Relaxed structures: Hf3CN2

One point defect at a time was put into Hf3CN2: N vacancy; Hf vacancy (next to 4 C and 2 N); Hf vacancy (next to 1 C and 5 N). The perfect cell has 30 atoms. Its lattice was held, and the atoms relaxed.

A neutral N vacancy in Hf3CN2 (I4/mmm), 30-atom cell, relaxed in PBE (VASP):
{"group": "I4", "cell": {"a": 7.215, "c": 13.79}, "sites": [["C", "2a", 0, 0, 0.0997], ["C", "8c", 0.0999, 0.2999, 0.6003], ["Hf", "2a", 0, 0, 0.2638], ["Hf", "2a", 0, 0, 0.5962], ["Hf", "2a", 0, 0, 0.9382], ["Hf", "8c", 0.1008, 0.3006, 0.0991], ["Hf", "8c", 0.1016, 0.3017, 0.4362], ["Hf", "8c", 0.1062, 0.3085, 0.7647], ["N", "2a", 0, 0, 0.4318], ["N", "8c", 0.1001, 0.3013, 0.2687], ["N", "8c", 0.1007, 0.3005, 0.9313]]}

A neutral Hf vacancy (next to 4 C and 2 N) in Hf3CN2 (I4/mmm), 30-atom cell, relaxed in PBE (VASP):
{"group": "I4/m", "cell": {"a": 7.215, "c": 13.79}, "sites": [["C", "2b", 0, 0, 0.5], ["C", "8h", 0.1019, 0.3069, 0], ["Hf", "4e", 0, 0, 0.3383], ["Hf", "8h", 0.1083, 0.3014, 0.5], ["Hf", "16i", 0.0969, 0.2955, 0.1616], ["N", "4e", 0, 0, 0.177], ["N", "16i", 0.101, 0.3001, 0.3322]]}

A neutral Hf vacancy (next to 1 C and 5 N) in Hf3CN2 (I4/mmm), 30-atom cell, relaxed in PBE (VASP):
{"group": "I4", "cell": {"a": 7.215, "c": 13.79}, "sites": [["C", "2a", 0, 0, 0.2914], ["C", "8c", 0.1012, 0.3006, 0.8008], ["Hf", "2a", 0, 0, 0.1315], ["Hf", "2a", 0, 0, 0.8038], ["Hf", "8c", 0.0964, 0.2948, 0.6329], ["Hf", "8c", 0.0981, 0.2973, 0.3015], ["Hf", "8c", 0.1155, 0.3059, 0.9653], ["N", "2a", 0, 0, 0.6386], ["N", "2a", 0, 0, 0.9683], ["N", "8c", 0.1016, 0.3, 0.1311], ["N", "8c", 0.1037, 0.3174, 0.469]]}
